Crystal record: Hf4C2TeSe (P-6m2)

Hf4C2TeSe was derived from Zr4C2TeSe (P-6m2) by replacing Zr by Hf.

How was it computed?
We optimised the atoms and lattice with plane-wave r2SCAN in our DFT code, keeping the symmetry. For comparison we relaxed it with PBEsol (our DFT code) and the machine-learned potential SevenNet-l3i5.

Computing times, on virtual CPUs of a shared AMD EPYC server
Method | k-points | One run
r2SCAN (our DFT code) | 12×12×3 | 82 s on 1 CPU
r2SCAN (VASP) | 12×12×3 | not given
PBEsol (our DFT code) | 12×12×3 | 52 s on 1 CPU
r2SCAN+rVV10 (VASP) | 12×12×3 | not given
HSE06 (our DFT code) | 11×11×3 | 50 s on 8 CPUs
SevenNet-l3i5 | n/a | under 1 s on 1 CPU
One run is the wall time to compute the 8-atom cell from scratch, at fixed geometry with those k-points, plus any analysis of its bands, orbitals and charges, which differs between methods.

The formation energy's elemental references include diamond-cubic C. The density of states is a broadened average over interpolated bands, and can be 20% or more from the value at the Fermi level itself.

Where are the atoms?
data_Hf4C2TeSe
_symmetry_space_group_name_H-M 'P-6m2'
_symmetry_Int_Tables_number 187
_cell_length_a 3.477
_cell_length_b 3.477
_cell_length_c 12.755
_cell_angle_alpha 90
_cell_angle_beta 90
_cell_angle_gamma 120
loop_
_atom_site_label
_atom_site_fract_x
_atom_site_fract_y
_atom_site_fract_z
C1 0.3333 0.6667 0.2594
Se1 0 0 0.5
Hf1 0.6667 0.3333 0.3492
Hf2 0 0 0.1675
Te1 0.6667 0.3333 0

What does the calculation predict?
Formation energy (eV/atom): r2SCAN gives −1.149, PBEsol gives −1.086, SevenNet-l3i5 gives −1.023
Volume per atom (Å³): r2SCAN gives 16.69, PBEsol gives 16.25, SevenNet-l3i5 gives 16.96
Bulk modulus (GPa): r2SCAN gives 159, PBEsol gives 164, SevenNet-l3i5 gives 161
Density of states at E_F (states/eV per atom): r2SCAN gives 0.18, PBEsol gives 0.19
Shear modulus (GPa): r2SCAN gives 112, PBEsol gives 115, SevenNet-l3i5 gives 63
Debye temperature from elasticity (K): r2SCAN gives 399, PBEsol gives 402, SevenNet-l3i5 gives 303

It has no band gap in r2SCAN, and the states at the Fermi level are mainly Hf d. It has none in HSE06 either.

What is known of its stability?
At 0 K, PBEsol finds no imaginary vibration at the zone centre.